Relaxed structures: Pd3Au2Al

In Pd3Au2Al, a fraction x of the Al atoms was replaced by Mg. Every composition used one cell of 12 atoms with 2 of these sites, and the atoms and the lattice relaxed.

Pd6Au4MgAl (Amm2), relaxed in PBEsol (VASP):
{"group": "Amm2", "cell": {"a": 7.189, "b": 4.132, "c": 12.406}, "sites": [["Al", "2b", 0.5, 0, 0.8395], ["Au", "2a", 0, 0, 0.1669], ["Au", "2a", 0, 0, 0.5011], ["Au", "2a", 0, 0, 0.8316], ["Au", "2b", 0.5, 0, 0.5036], ["Mg", "2b", 0.5, 0, 0.1581], ["Pd", "4c", 0.2543, 0, 0.995], ["Pd", "4c", 0.2658, 0, 0.6742], ["Pd", "4c", 0.2727, 0, 0.3304]]}

Pd3Au2Mg (Cmmm), relaxed in PBEsol (VASP):
{"group": "Cmmm", "cell": {"a": 4.08, "b": 12.204, "c": 7.509}, "sites": [["Au", "2b", 0, 0.5, 0], ["Au", "2c", 0, 0.5, 0.5], ["Au", "4i", 0, 0.1682, 0], ["Mg", "4j", 0, 0.1592, 0.5], ["Pd", "4k", 0, 0, 0.2495], ["Pd", "8n", 0, 0.3309, 0.2597]]}
